Relaxed structures: ZrSi2C3

In ZrSi2C3, every Zr atom was replaced by Ti or Hf. Each began in the structure of ZrSi2C3, and the atoms and the lattice relaxed within its symmetry.

ZrSi2C3 (Pmm2), relaxed in r2SCAN:
{"group": "Pmm2", "cell": {"a": 3.224, "b": 9.814, "c": 4.645}, "sites": [["C", "1a", 0, 0, 0.9811], ["C", "1d", 0.5, 0.5, 0.4741], ["C", "2g", 0, 0.3537, 0.9705], ["C", "2h", 0.5, 0.17, 0.555], ["Si", "1b", 0, 0.5, 0.2333], ["Si", "1c", 0.5, 0, 0.7642], ["Si", "2h", 0.5, 0.3437, 0.7448], ["Zr", "2g", 0, 0.1762, 0.2534]]}

ZrSi2C3 (Pmm2), relaxed in PBEsol:
{"group": "Pmm2", "cell": {"a": 3.213, "b": 9.781, "c": 4.633}, "sites": [["C", "1a", 0, 0, 0.9814], ["C", "1d", 0.5, 0.5, 0.475], ["C", "2g", 0, 0.3536, 0.971], ["C", "2h", 0.5, 0.17, 0.554], ["Si", "1b", 0, 0.5, 0.2358], ["Si", "1c", 0.5, 0, 0.7634], ["Si", "2h", 0.5, 0.3438, 0.7446], ["Zr", "2g", 0, 0.1761, 0.2526]]}

TiSi2C3 (Pmm2), relaxed in r2SCAN:
{"group": "Pmm2", "cell": {"a": 3.146, "b": 9.503, "c": 4.517}, "sites": [["C", "1a", 0, 0, 0.9859], ["C", "1d", 0.5, 0.5, 0.489], ["C", "2g", 0, 0.3446, 0.9858], ["C", "2h", 0.5, 0.1687, 0.5278], ["Si", "1b", 0, 0.5, 0.2459], ["Si", "1c", 0.5, 0, 0.7543], ["Si", "2h", 0.5, 0.3386, 0.7482], ["Ti", "2g", 0, 0.1706, 0.2506]]}

TiSi2C3 (Pmm2), relaxed in PBEsol:
{"group": "Pmm2", "cell": {"a": 3.138, "b": 9.476, "c": 4.512}, "sites": [["C", "1a", 0, 0, 0.9865], ["C", "1d", 0.5, 0.5, 0.4898], ["C", "2g", 0, 0.3441, 0.9865], ["C", "2h", 0.5, 0.1686, 0.5263], ["Si", "1b", 0, 0.5, 0.2474], ["Si", "1c", 0.5, 0, 0.7536], ["Si", "2h", 0.5, 0.3384, 0.7483], ["Ti", "2g", 0, 0.1704, 0.2502]]}

TiSi2C3 (Pmm2), held on the lattice of ZrSi2C3, relaxed in r2SCAN:
{"group": "Pmm2", "cell": {"a": 3.224, "b": 9.814, "c": 4.645}, "sites": [["C", "1a", 0, 0, 0.9872], ["C", "1d", 0.5, 0.5, 0.4883], ["C", "2g", 0, 0.3443, 0.9868], ["C", "2h", 0.5, 0.1687, 0.5267], ["Si", "1b", 0, 0.5, 0.2435], ["Si", "1c", 0.5, 0, 0.7552], ["Si", "2h", 0.5, 0.3387, 0.7483], ["Ti", "2g", 0, 0.1704, 0.251]]}

TiSi2C3 (Pmm2), held on the lattice of ZrSi2C3, relaxed in PBEsol:
{"group": "Pmm2", "cell": {"a": 3.213, "b": 9.781, "c": 4.633}, "sites": [["C", "1a", 0, 0, 0.9878], ["C", "1d", 0.5, 0.5, 0.4892], ["C", "2g", 0, 0.3438, 0.9875], ["C", "2h", 0.5, 0.1686, 0.5255], ["Si", "1b", 0, 0.5, 0.245], ["Si", "1c", 0.5, 0, 0.7544], ["Si", "2h", 0.5, 0.3385, 0.7483], ["Ti", "2g", 0, 0.1701, 0.2505]]}
